Computed properties of KInF3 (R3)

KInF3 was modelled from KInCl3 (R3) by replacing Cl by F.

How was it computed?
Our DFT code relaxed the cell in HSE06, with our DFT code's soft PAW datasets, plane waves to 420 eV, Gaussian smearing of 0.02 eV. That geometry also served for G0W0@r2SCAN (VASP). A copy was also relaxed with r2SCAN (our DFT code).

Computing times, on virtual CPUs of a shared AMD EPYC server
Method | k-points | One run
HSE06 (our DFT code) | 4×4×4 | 57 s on 2 CPUs
r2SCAN (our DFT code) | 4×4×4 | 34 s on 1 CPU
r2SCAN+D3(BJ) (VASP) | 4×4×4 | not given
r2SCAN0 (VASP) | 2×2×2 | not given
G0W0@r2SCAN (VASP) | 2×2×2 | not given
evGW0@r2SCAN (VASP) | 2×2×2 | not given
One run is the wall time to compute the 10-atom cell from scratch, at fixed geometry with those k-points, plus any analysis of its bands, orbitals and charges, which differs between methods.

The G0W0@r2SCAN gap is rough, as its basis and k-mesh aren't fully converged.

Where are the atoms?
The crystal is trigonal (R3). Its primitive cell in extended XYZ format, in Å:
10
Lattice="3.1923 1.8431 5.6483 -3.1923 1.8431 5.6483 0 -3.6861 5.6483" pbc="T T T"
F -2.474 0.228 9.617
F 1.434 2.029 9.617
F 1.04 -2.257 9.617
F -0.98 -1.342 6.356
F -0.672 1.52 6.356
F 1.652 -0.178 6.356
K 0 0 16.871
K 0 0 8.668
In 0 0 13.131
In 0 0 5.043

What does the calculation predict?
Band gap (eV): HSE06 gives 4.42, G0W0@r2SCAN gives 6.23, r2SCAN gives 3.39
Formation energy (eV/atom): HSE06 gives −2.568, r2SCAN gives −2.695
Volume per atom (Å³): HSE06 gives 19.94, r2SCAN gives 18.91
Harmonic-mean electron mass (m_e): HSE06 gives 0.725, r2SCAN gives 0.747

In HSE06 the gap is indirect. The self-consistent evGW0@r2SCAN in the program VASP gives a band gap of 6.53 eV. LDA in our DFT code disagrees on the volume per atom, giving 17.46 Å³. TASK in the program GPAW has no result, as it didn't converge within the allowed steps.

What is known of its stability?
At 0 K, PBEsol in our DFT code finds no imaginary vibration at the zone centre, though the machine-learned potential PET-MAD-S 1.6+D3(BJ) finds a vibration that is very soft or unstable.